Ca8N4Se (F-43m)

The starting structure is a calculated one from the Alexandria database (agm003671393).

We optimised the atoms and lattice with plane-wave HSE06 in our DFT code, keeping the symmetry. We then ran OFR2 (VASP) on the result. For comparison we relaxed it with r2SCAN (our DFT code) and the machine-learned potential PET-OMat-S.

Computing times, on virtual CPUs of a shared Intel Xeon server
Method | k-points | One run
HSE06 (our DFT code) | 4×4×4 | 1.9 min on 4 CPUs
HSE06 (VASP) | 2×2×2 | not given
r2SCAN (our DFT code) | 4×4×4 | 1.7 min on 1 CPU
OFR2 (VASP) | 4×4×4 | not given
r2SCAN+D3(BJ)-ATM (our DFT code) | 4×4×4 | 69 s on 1 CPU
DD-RSH-CAM (our DFT code) | 2×2×2 | 1.8 min on 1 CPU
PET-OMat-S | n/a | under 1 s on 1 CPU
One run is the wall time to compute the 13-atom cell from scratch, at fixed geometry with those k-points, plus any analysis of its bands, orbitals and charges, which differs between methods. One run of DD-RSH-CAM (our DFT code) leaves out the run for its permittivity. Semilocal runs correct the energies, forces and stresses of HSE06 (VASP) for a coarse k-mesh, and a single run's time leaves them out.

OFR2 is an orbital-free form of r2SCAN, made for metals, which takes the density's Laplacian in place of the kinetic energy density. OFR2 typically makes a semiconductor's gap 1.0 eV too narrow.

The crystal is cubic (F-43m). Its primitive cell in fractional coordinates:
a, b, c = 7.512, 7.512, 7.512 Å; α, β, γ = 60°, 60°, 60°
N 0.6242 0.1274 0.6242
N 0.6242 0.6242 0.1274
N 0.6242 0.6242 0.6242
N 0.1274 0.6242 0.6242
Ca 0.8533 0.4402 0.8533
Ca 0.8533 0.8533 0.4402
Ca 0.8533 0.8533 0.8533
Ca 0.4402 0.8533 0.8533
Ca 0.3923 0.8231 0.3923
Ca 0.3923 0.3923 0.8231
Ca 0.3923 0.3923 0.3923
Ca 0.8231 0.3923 0.3923
Se 0 0 0

Method | Band gap (eV) | Formation energy (eV/atom) | Volume per atom (Å³) | Harmonic-mean electron mass (m_e)
HSE06 | 1.28 | −0.898 | 23.06 | n/a
r2SCAN | 0.98 | −1.066 | 23.02 | 1.237
PET-OMat-S | n/a | −0.928 | 23.34 | n/a
OFR2 | 0.83 | n/a | n/a | n/a

In HSE06 the gap is direct.

At 0 K, PBEsol in our DFT code finds no imaginary vibration at the zone centre, though PET-OMat-S finds it unstable against strain.